Relaxed structures: CrRh

The crystal structure of CrRh was changed from Pmma to CsCl type or CuPt type. The composition was held, and the atoms and the lattice relaxed within each structure's symmetry.

CrRh (Pmma), relaxed in vdW-DF3-opt2 (Quantum ESPRESSO):
{"group": "Pmma", "cell": {"a": 4.163, "b": 2.643, "c": 4.583}, "sites": [["Cr", "2e", 0.25, 0, 0.8386], ["Rh", "2f", 0.25, 0.5, 0.318]]}

CrRh (Pm-3m), spin-polarized, unstable to distortion according to a learned potential, relaxed in PBEsol (GPAW):
{"group": "Pm-3m", "cell": {"a": 2.99}, "sites": [["Cr", "1a", 0, 0, 0], ["Rh", "1b", 0.5, 0.5, 0.5]]}

CrRh (R-3m), not the ground state, relaxed in PBEsol (GPAW) (doubtful):
{"group": "R-3m", "cell": {"a": 2.613, "c": 12.737}, "sites": [["Cr", "3a", 0, 0, 0], ["Rh", "3b", 0, 0, 0.5]]}

CrRh (R-3m), not the ground state, relaxed in vdW-DF3-opt2 (Quantum ESPRESSO) (doubtful):
{"group": "R-3m", "cell": {"a": 2.624, "c": 12.788}, "sites": [["Cr", "3a", 0, 0, 0], ["Rh", "3b", 0, 0, 0.5]]}
